Relaxed structures: Rb4SSe

In Rb4SSe, every S atom was replaced by O or Te. Each began in the structure of Rb4SSe, and the atoms and the lattice relaxed within its symmetry.

Rb4SSe (P4/mmm), relaxed in LDA (our DFT code):
{"group": "P4/mmm", "cell": {"a": 5.409, "c": 7.667}, "sites": [["Rb", "4i", 0, 0.5, 0.2573], ["S", "1d", 0.5, 0.5, 0.5], ["Se", "1a", 0, 0, 0]]}

Rb4SSe (P4/mmm), relaxed in r2SCAN+D4 (our DFT code):
{"group": "P4/mmm", "cell": {"a": 5.571, "c": 7.895}, "sites": [["Rb", "4i", 0, 0.5, 0.2571], ["S", "1d", 0.5, 0.5, 0.5], ["Se", "1a", 0, 0, 0]]}

Rb4SSe (P4/mmm), relaxed in TM (VASP):
{"group": "P4/mmm", "cell": {"a": 5.544, "c": 7.86}, "sites": [["Rb", "4i", 0, 0.5, 0.2573], ["S", "1d", 0.5, 0.5, 0.5], ["Se", "1a", 0, 0, 0]]}

Rb4OSe (P4/mmm), unstable to distortion according to a learned potential, relaxed in PBEsol (VASP):
{"group": "P4/mmm", "cell": {"a": 5.123, "c": 7.572}, "sites": [["O", "1d", 0.5, 0.5, 0.5], ["Rb", "4i", 0, 0.5, 0.2794], ["Se", "1a", 0, 0, 0]]}

Rb4OSe (P4/mmm), unstable to distortion according to a learned potential, relaxed in LDA (our DFT code):
{"group": "P4/mmm", "cell": {"a": 4.975, "c": 7.443}, "sites": [["O", "1d", 0.5, 0.5, 0.5], ["Rb", "4i", 0, 0.5, 0.2824], ["Se", "1a", 0, 0, 0]]}

Rb4OSe (P4/mmm), unstable to distortion according to a learned potential, relaxed in r2SCAN+D4 (our DFT code):
{"group": "P4/mmm", "cell": {"a": 5.139, "c": 7.647}, "sites": [["O", "1d", 0.5, 0.5, 0.5], ["Rb", "4i", 0, 0.5, 0.281], ["Se", "1a", 0, 0, 0]]}

Rb4TeSe (P4/mmm), relaxed in LDA (our DFT code):
{"group": "P4/mmm", "cell": {"a": 5.664, "c": 8.059}, "sites": [["Rb", "4i", 0, 0.5, 0.2373], ["Se", "1a", 0, 0, 0], ["Te", "1d", 0.5, 0.5, 0.5]]}

Rb4TeSe (P4/mmm), relaxed in r2SCAN+D4 (our DFT code):
{"group": "P4/mmm", "cell": {"a": 5.838, "c": 8.305}, "sites": [["Rb", "4i", 0, 0.5, 0.2375], ["Se", "1a", 0, 0, 0], ["Te", "1d", 0.5, 0.5, 0.5]]}

Rb4TeSe (P4/mmm), relaxed in TM (VASP):
{"group": "P4/mmm", "cell": {"a": 5.805, "c": 8.263}, "sites": [["Rb", "4i", 0, 0.5, 0.2373], ["Se", "1a", 0, 0, 0], ["Te", "1d", 0.5, 0.5, 0.5]]}
